Relaxed structures: Al3P2As

In Al3P2As, one Al atom in 12 (site 5 of 6) was replaced by Ga or Sn. All runs used one cell of 24 atoms, in which the atoms and the lattice relaxed.

Al3P2As (Pm), relaxed in r2SCAN+D3(BJ)-ATM (our DFT code):
{"group": "Pm", "cell": {"a": 6.77, "b": 3.908, "c": 9.567, "beta": 90.0}, "sites": [["Al", "1a", 0.0054, 0, 0.9976], ["Al", "1a", 0.3397, 0, 0.3287], ["Al", "1a", 0.6657, 0, 0.6683], ["Al", "1b", 0.1675, 0.5, 0.6713], ["Al", "1b", 0.4947, 0.5, 0.9963], ["Al", "1b", 0.827, 0.5, 0.338], ["As", "1b", 0.168, 0.5, 0.4168], ["As", "1b", 0.8317, 0.5, 0.0837], ["P", "1a", 0.335, 0, 0.0802], ["P", "1a", 0.6653, 0, 0.4197], ["P", "1a", 0.9997, 0, 0.7499], ["P", "1b", 0.5002, 0.5, 0.7495]]}

Al3P2As (Pm), relaxed in TM (VASP):
{"group": "Pm", "cell": {"a": 6.761, "b": 3.903, "c": 9.554, "beta": 90.0}, "sites": [["Al", "1a", 0.0058, 0, 0.9974], ["Al", "1a", 0.3403, 0, 0.3282], ["Al", "1a", 0.6656, 0, 0.6685], ["Al", "1b", 0.1676, 0.5, 0.6716], ["Al", "1b", 0.4944, 0.5, 0.996], ["Al", "1b", 0.8264, 0.5, 0.3385], ["As", "1b", 0.1681, 0.5, 0.4167], ["As", "1b", 0.8315, 0.5, 0.0839], ["P", "1a", 0.3352, 0, 0.0799], ["P", "1a", 0.6651, 0, 0.4201], ["P", "1a", 0.9996, 0, 0.7498], ["P", "1b", 0.5003, 0.5, 0.7493]]}

Al3P2As (Pm), relaxed in HSE06 (our DFT code):
{"group": "Pm", "cell": {"a": 6.789, "b": 3.92, "c": 9.602, "beta": 90.01}, "sites": [["Al", "1a", 0.0057, 0, 0.9974], ["Al", "1a", 0.3399, 0, 0.3286], ["Al", "1a", 0.6656, 0, 0.6683], ["Al", "1b", 0.1675, 0.5, 0.6714], ["Al", "1b", 0.4946, 0.5, 0.9962], ["Al", "1b", 0.8267, 0.5, 0.3381], ["As", "1b", 0.168, 0.5, 0.4168], ["As", "1b", 0.8317, 0.5, 0.0838], ["P", "1a", 0.3351, 0, 0.0802], ["P", "1a", 0.6652, 0, 0.4198], ["P", "1a", 0.9997, 0, 0.7499], ["P", "1b", 0.5002, 0.5, 0.7495]]}

Ga substituting for Al (site 5 of 6) in Al3P2As (Pm), 1 in 12, relaxed in r2SCAN (our DFT code):
24
Lattice="-6.7906 -3.92 0.0002 6.7906 -3.92 -0.0002 -0.0004 3.92 9.5952" pbc="T T T"
Al -3.36 -5.879 0.032
Al -0.038 -3.92 0.023
Al 6.753 -3.92 0.023
Al -3.36 -1.961 0.032
P 0.001 -3.92 2.402
P -3.397 -1.961 2.402
P 3.394 -1.959 2.402
P 0.001 0 2.4
Al -1.139 -5.881 3.154
Al -4.521 -3.92 3.184
Al 2.272 -3.92 3.184
Al -1.139 -1.959 3.154
P 2.274 -3.92 5.57
As -1.139 -1.965 5.595
As 5.652 -1.955 5.595
P 2.271 0 5.569
Al -5.614 -1.96 6.354
Al 1.176 -1.96 6.354
Ga -2.303 0 6.438
Al 4.479 0 6.443
As 1.141 -1.96 8.793
P -2.275 0 8.823
P 4.515 0 8.826
As 1.141 1.96 8.793

Ga substituting for Al (site 5 of 6) in Al3P2As (Pm), 1 in 12, relaxed in PBEsol (our DFT code):
24
Lattice="-6.7826 -3.9155 0.0002 6.7826 -3.9155 -0.0002 -0.0003 3.9155 9.5804" pbc="T T T"
Al -3.354 -5.871 0.034
Al -0.04 -3.915 0.024
Al 6.744 -3.915 0.023
Al -3.354 -1.96 0.034
P 0.002 -3.915 2.401
P -3.394 -1.959 2.4
P 3.389 -1.957 2.4
P 0.002 0 2.397
Al -1.138 -5.875 3.147
Al -1.138 -1.956 3.147
Al -4.515 -3.915 3.177
Al 2.27 -3.915 3.178
P 2.275 -3.915 5.56
As -1.139 -1.962 5.588
As 5.643 -1.953 5.588
P 2.269 0 5.558
Al -5.605 -1.957 6.341
Al 1.177 -1.958 6.341
Ga -2.301 0 6.43
Al 4.471 0 6.437
As 1.141 -1.958 8.778
P -2.273 0 8.808
P 4.508 0 8.815
As 1.141 1.958 8.778

Ga substituting for Al (site 5 of 6) in Al3P2As (Pm), 1 in 12, relaxed in r2SCAN+D3(BJ)-ATM (our DFT code):
24
Lattice="-6.7687 -3.9074 0.0002 6.7687 -3.9074 -0.0002 -0.0003 3.9074 9.564" pbc="T T T"
Al -3.349 -5.86 0.033
Al -0.038 -3.907 0.023
Al 6.731 -3.907 0.023
Al -3.349 -1.955 0.033
P 0.001 -3.907 2.395
P -3.386 -1.954 2.395
P 3.382 -1.953 2.395
P 0.001 0 2.392
Al -1.136 -5.862 3.143
Al -1.136 -1.952 3.143
Al -4.506 -3.907 3.173
Al 2.265 -3.907 3.173
P 2.267 -3.907 5.551
As -1.135 -1.959 5.577
As 5.633 -1.948 5.577
P 2.264 0 5.55
Al -5.596 -1.954 6.333
Al 1.173 -1.954 6.333
Ga -2.296 0 6.418
Al 4.464 0 6.423
As 1.138 -1.954 8.764
P -2.268 0 8.794
P 4.5 0 8.797
As 1.138 1.954 8.764

Ga substituting for Al (site 5 of 6) in Al3P2As (Pm), 1 in 12, relaxed in HSE06 (our DFT code):
24
Lattice="-6.7896 -3.9193 0.0004 6.7896 -3.9193 -0.0004 -0.0006 3.9193 9.6007" pbc="T T T"
Al -3.358 -5.878 0.036
Al -0.039 -3.919 0.024
Al 6.751 -3.919 0.024
Al -3.358 -1.961 0.036
P 0.001 -3.919 2.402
P -3.397 -1.96 2.405
P 3.393 -1.959 2.404
P 0.001 0 2.401
Al -1.139 -5.879 3.153
Al -4.52 -3.919 3.185
Al 2.271 -3.919 3.185
Al -1.139 -1.959 3.153
P 2.271 -3.919 5.57
As -1.138 -1.967 5.597
As 5.651 -1.952 5.597
P 2.271 0 5.57
Al -5.612 -1.96 6.356
Al 1.178 -1.96 6.356
Ga -2.304 0 6.442
Al 4.477 0 6.45
As 1.142 -1.96 8.797
P -2.275 0 8.832
P 4.513 0 8.832
As 1.142 1.96 8.797

Sn substituting for Al (site 5 of 6) in Al3P2As (Pm), 1 in 12, relaxed in r2SCAN (our DFT code):
24
Lattice="-6.8398 -3.9349 -0.0141 6.8398 -3.9349 0.0141 0.02 3.9349 9.6773" pbc="T T T"
Al 0.003 -3.935 0.026
Al 6.807 -3.935 0.042
Al 3.447 -1.985 0.081
Al -3.393 -1.95 0.067
P 0.011 -3.935 2.388
P -3.425 -1.96 2.437
P 0.011 0 2.415
P 3.415 -1.975 2.451
Al -1.14 -5.895 3.124
Al -1.14 -1.975 3.124
Al -4.551 -3.935 3.194
Al 2.266 -3.935 3.193
P 2.151 -3.935 5.561
As -1.068 -2.096 5.576
As 5.772 -1.839 5.591
P 2.3 0 5.615
Al -5.637 -1.986 6.414
Al 1.203 -1.948 6.428
Sn -2.317 0 6.49
Al 4.494 0 6.537
As 1.183 -1.976 8.869
P 4.574 0 8.923
As 1.183 1.976 8.869
P -2.251 0 9.062

Sn substituting for Al (site 5 of 6) in Al3P2As (Pm), 1 in 12, relaxed in PBEsol (our DFT code):
24
Lattice="-6.8262 -3.9309 -0.0104 6.8262 -3.9309 0.0104 0.0147 3.9309 9.6535" pbc="T T T"
Al -0.002 -3.931 0.023
Al 6.789 -3.931 0.043
Al 3.438 -1.982 0.079
Al -3.388 -1.949 0.069
P 0.01 -3.931 2.385
P -3.421 -1.959 2.434
P 3.406 -1.972 2.444
P 0.008 0 2.414
Al -1.141 -5.888 3.112
Al -1.141 -1.974 3.112
Al -4.543 -3.931 3.183
Al 2.264 -3.931 3.184
P 2.16 -3.931 5.551
As -1.066 -2.111 5.561
As 5.76 -1.82 5.572
P 2.286 0 5.594
Al -5.622 -1.983 6.403
Al 1.204 -1.948 6.413
Sn -2.294 0 6.465
Al 4.466 0 6.531
As 1.172 -1.975 8.849
As 1.172 1.975 8.849
P 4.554 0 8.908
P -2.259 0 9.029

Sn substituting for Al (site 5 of 6) in Al3P2As (Pm), 1 in 12, relaxed in r2SCAN+D3(BJ)-ATM (our DFT code):
24
Lattice="-6.8161 -3.9222 -0.0142 6.8161 -3.9222 0.0142 0.02 3.9222 9.6412" pbc="T T T"
Al 0.003 -3.922 0.025
Al 6.783 -3.922 0.043
Al 3.435 -1.979 0.081
Al -3.381 -1.943 0.066
P 0.011 -3.922 2.38
P -3.413 -1.954 2.428
P 3.403 -1.968 2.442
P 0.011 0 2.407
Al -1.136 -5.877 3.112
Al -1.136 -1.968 3.112
Al -4.535 -3.922 3.181
Al 2.259 -3.922 3.18
P 2.145 -3.922 5.541
As -1.064 -2.09 5.556
As 5.752 -1.832 5.57
P 2.292 0 5.592
Al -5.616 -1.981 6.391
Al 1.2 -1.941 6.405
Sn -2.308 0 6.464
Al 4.476 0 6.516
As 1.179 -1.97 8.837
As 1.179 1.97 8.837
P 4.558 0 8.891
P -2.244 0 9.024

Sn substituting for Al (site 5 of 6) in Al3P2As (Pm), 1 in 12, relaxed in TM (VASP):
24
Lattice="-6.7975 -3.9196 -0.0287 6.7975 -3.9196 0.0287 0.0406 3.9196 9.6127" pbc="T T T"
Al 0.014 -3.92 0.022
Al 6.767 -3.92 0.061
Al 3.436 -1.982 0.089
Al -3.362 -1.938 0.06
P 0.013 -3.92 2.376
P -3.4 -1.954 2.415
P 3.398 -1.966 2.444
P 0.017 0 2.404
Al -1.129 -5.875 3.095
Al -1.129 -1.964 3.095
Al -4.517 -3.92 3.154
Al 2.258 -3.92 3.165
P 2.137 -3.92 5.525
As -1.056 -2.083 5.543
As 5.741 -1.837 5.571
P 2.3 0 5.571
Al -5.587 -1.988 6.358
Al 1.211 -1.931 6.387
Sn -2.312 0 6.448
Al 4.468 0 6.515
As 1.206 -1.972 8.813
As 1.206 1.972 8.813
P 4.572 0 8.88
P -2.21 0 8.993

Sn substituting for Al (site 5 of 6) in Al3P2As (Pm), 1 in 12, relaxed in HSE06 (our DFT code):
24
Lattice="-6.8317 -3.938 -0.0094 6.8317 -3.938 0.0094 0.0133 3.938 9.6576" pbc="T T T"
Al -0.009 -3.938 0.023
Al 6.793 -3.938 0.043
Al 3.447 -1.99 0.073
Al -3.385 -1.948 0.064
P 0.006 -3.938 2.382
P -3.425 -1.963 2.434
P 3.407 -1.975 2.443
P 0.007 0 2.414
Al -1.137 -5.899 3.113
Al -1.137 -1.977 3.113
Al -4.552 -3.938 3.194
Al 2.257 -3.938 3.186
P 2.154 -3.938 5.562
As -1.066 -2.1 5.57
As 5.766 -1.838 5.579
P 2.294 0 5.601
Al -5.622 -1.99 6.406
Al 1.21 -1.948 6.415
Sn -2.314 0 6.472
Al 4.479 0 6.527
As 1.171 -1.976 8.855
P 4.56 0 8.906
As 1.171 1.976 8.855
P -2.268 0 9.022
